YSb2O4Cl (P4/mmm)

YSb2O4Cl was derived from NdBi2O4Cl (P4/mmm) by replacing Bi by Sb, then replacing Nd by Y.

Method
We optimised the atoms and lattice with plane-wave PBEsol in VASP, keeping the symmetry. We then ran the hybrid HSE06 (VASP) and PBEsol+SOC (VASP) on the result.

Computing times, on virtual CPUs of a shared Intel Xeon server
Method | k-points | One run
PBEsol (VASP) | 9×9×4 | 53 s on 2 CPUs
PBEsol+SOC (VASP) | 9×9×4 | 2.4 min on 4 CPUs
r2SCAN (VASP) | 9×9×4 | 62 s on 6 CPUs
HSE06 (VASP) | 8×8×4 | 8.3 min on 16 CPUs
One run is the wall time to compute the 8-atom cell from scratch, at fixed geometry with those k-points, plus any analysis of its bands, orbitals and charges, which differs between methods. HSE06 (VASP) takes its exact exchange from every second k-point along each axis.

Structure
The crystal is tetragonal (P4/mmm). Its primitive cell in JSON:
{"lattice_angstrom": [[3.7563, 0.0, 0.0], [0.0, 3.7563, 0.0], [0.0, 0.0, 8.6025]], "species": ["O", "O", "O", "O", "Cl", "Y", "Sb", "Sb"], "fractional": [[0.0, 0.5, 0.1617], [0.0, 0.5, 0.8383], [0.5, 0.0, 0.1617], [0.5, 0.0, 0.8383], [0.0, 0.0, 0.5], [0.0, 0.0, 0.0], [0.5, 0.5, 0.2844], [0.5, 0.5, 0.7156]]}

Y has 8 O at 2.34 Å; Sb has 4 Cl at 3.24 and 4 O at 2.15 Å.

Properties
Property | Method and value
Band gap (eV) | PBEsol gives 0.68, HSE06 gives 1.63, PBEsol+SOC gives 0.67
Formation energy (eV/atom) | PBEsol gives −2.154
Volume per atom (Å³) | PBEsol gives 15.17
Bulk modulus (GPa) | PBEsol gives 87
Harmonic-mean electron mass (m_e) | PBEsol+SOC gives 0.255
Harmonic-mean hole mass (m_e) | PBEsol+SOC gives 0.72

In PBEsol the gap is indirect; the valence edge is mainly Cl p, O p and Sb s; the conduction edge is mainly Sb p.

Experiment
A sample of this composition has been made, with a cell that fits P4212 (Locke et al., 2022).

Stability
At 0 K, N12 in the program VASP finds no imaginary vibration at the zone centre.